MgZrPt4Ga2 (Amm2)

MgZrPt4Ga2 was modelled from MgScPt4Si2 (Amm2) by replacing Si by Ga, then replacing Sc by Zr.

r2SCAN: meta-GGA DFT (VASP), gave the structure
PBEsol: plane-wave DFT (VASP), relaxed for itself
MACE-MPA-0: machine-learned potential, relaxed for itself

Computing times, on virtual CPUs of a shared Intel Xeon server
Method | k-points | One run
r2SCAN (VASP) | 5×11×11 | not given
r2SCAN (GPAW) | 5×11×11 | 5.2 min on 8 CPUs
PBEsol (VASP) | 5×11×11 | not given
MACE-MPA-0 | n/a | under 1 s on 1 CPU
One run is the wall time to compute the 8-atom cell from scratch, at fixed geometry with those k-points, plus any analysis of its bands, orbitals and charges, which differs between methods.

The density of states is a broadened average over interpolated bands, and can be 20% or more from the value at the Fermi level itself.

{"space_group": "Amm2 (No. 38)", "abc_angstrom": [7.187, 3.412, 10.753], "angles": [90, 90, 90], "sites": [["Mg", "2b", 0.5, 0, 0.073], ["Ga", "2a", 0, 0, 0.2852], ["Ga", "2b", 0.5, 0, 0.7988], ["Zr", "2a", 0, 0, 0.0072], ["Pt", "4c", 0.204, 0, 0.6711], ["Pt", "4c", 0.2934, 0, 0.4174]]}

Formation energy (eV/atom): r2SCAN gives −0.895, PBEsol gives −0.823, MACE-MPA-0 gives −0.825
Volume per atom (Å³): r2SCAN gives 16.48, PBEsol gives 16.21, MACE-MPA-0 gives 16.89
Bulk modulus (GPa): MACE-MPA-0 gives 141
Density of states at E_F (states/eV per atom): r2SCAN gives 0.33, PBEsol gives 0.34

It has no band gap in r2SCAN.

At 0 K, MACE-MPA-0 finds a vibration that is very soft or unstable.